Relaxed structures: GeSiCSn

In GeSiCSn, one Sn atom in 7 was replaced by As, Sb or Bi. All runs used one cell of 28 atoms, in which the atoms and the lattice relaxed.

As substituting for Sn in GeSiCSn (R3m), 1 in 7, relaxed in PBEsol (VASP):
{"group": "R3", "cell": {"a": 9.852, "c": 18.216}, "sites": [["As", "3a", 0, 0, 0.0131], ["C", "3a", 0, 0, 0.3829], ["C", "9b", 0.0451, 0.8186, 0.0479], ["C", "9b", 0.145, 0.4306, 0.384], ["Ge", "3a", 0, 0, 0.8731], ["Ge", "9b", 0.0448, 0.8069, 0.5336], ["Ge", "9b", 0.1417, 0.4282, 0.8695], ["Si", "3a", 0, 0, 0.4861], ["Si", "9b", 0.0459, 0.8126, 0.1522], ["Si", "9b", 0.1433, 0.4286, 0.4876], ["Sn", "9b", 0.0492, 0.8095, 0.6776], ["Sn", "9b", 0.1407, 0.4265, 0.0125]]}

Sb substituting for Sn in GeSiCSn (R3m), 1 in 7, relaxed in PBEsol (VASP):
{"group": "R3", "cell": {"a": 9.91, "c": 18.286}, "sites": [["C", "3a", 0, 0, 0.3832], ["C", "9b", 0.0482, 0.8083, 0.0495], ["C", "9b", 0.1431, 0.4297, 0.3835], ["Ge", "3a", 0, 0, 0.8669], ["Ge", "9b", 0.047, 0.8094, 0.5348], ["Ge", "9b", 0.143, 0.4291, 0.8687], ["Sb", "3a", 0, 0, 0.0127], ["Si", "3a", 0, 0, 0.4863], ["Si", "9b", 0.0473, 0.8098, 0.1534], ["Si", "9b", 0.1411, 0.4266, 0.4868], ["Sn", "9b", 0.0466, 0.8101, 0.6782], ["Sn", "9b", 0.1424, 0.4302, 0.0119]]}

Bi substituting for Sn in GeSiCSn (R3m), 1 in 7, relaxed in PBEsol (VASP):
{"group": "R3", "cell": {"a": 9.941, "c": 18.381}, "sites": [["Bi", "3a", 0, 0, 0.0151], ["C", "3a", 0, 0, 0.3833], ["C", "9b", 0.053, 0.7922, 0.0511], ["C", "9b", 0.1391, 0.4293, 0.3833], ["Ge", "3a", 0, 0, 0.8651], ["Ge", "9b", 0.0503, 0.8126, 0.5363], ["Ge", "9b", 0.1454, 0.431, 0.8674], ["Si", "3a", 0, 0, 0.4859], ["Si", "9b", 0.0496, 0.8057, 0.1529], ["Si", "9b", 0.1402, 0.4276, 0.4859], ["Sn", "9b", 0.042, 0.8086, 0.6789], ["Sn", "9b", 0.1448, 0.4332, 0.011]]}
